Relaxed structures: NaLi2Sb

In NaLi2Sb, every Na atom was replaced by Cu, Rb, Ag or Cs. Each began in the structure of NaLi2Sb, and the atoms and the lattice relaxed within its symmetry.

NaLi2Sb (Fm-3m), relaxed in r2SCAN (GPAW):
{"group": "Fm-3m", "cell": {"a": 6.818}, "sites": [["Li", "8c", 0.25, 0.25, 0.25], ["Na", "4b", 0, 0, 0.5], ["Sb", "4a", 0, 0, 0]]}

CuLi2Sb (Fm-3m), unstable to distortion according to a learned potential, relaxed in r2SCAN (GPAW):
{"group": "Fm-3m", "cell": {"a": 6.326}, "sites": [["Cu", "4b", 0, 0, 0.5], ["Li", "8c", 0.25, 0.25, 0.25], ["Sb", "4a", 0, 0, 0]]}

RbLi2Sb (Fm-3m), unstable to distortion according to a learned potential, relaxed in r2SCAN (GPAW):
{"group": "Fm-3m", "cell": {"a": 7.413}, "sites": [["Li", "8c", 0.25, 0.25, 0.25], ["Rb", "4b", 0, 0, 0.5], ["Sb", "4a", 0, 0, 0]]}

AgLi2Sb (Fm-3m), unstable to distortion according to a learned potential, relaxed in r2SCAN (GPAW):
{"group": "Fm-3m", "cell": {"a": 6.566}, "sites": [["Ag", "4b", 0, 0, 0.5], ["Li", "8c", 0.25, 0.25, 0.25], ["Sb", "4a", 0, 0, 0]]}

CuLi2Sb (Fm-3m), held on the lattice of NaLi2Sb, spin-polarized, relaxed in r2SCAN (GPAW):
{"group": "Fm-3m", "cell": {"a": 6.818}, "sites": [["Cu", "4b", 0, 0, 0.5], ["Li", "8c", 0.25, 0.25, 0.25], ["Sb", "4a", 0, 0, 0]]}
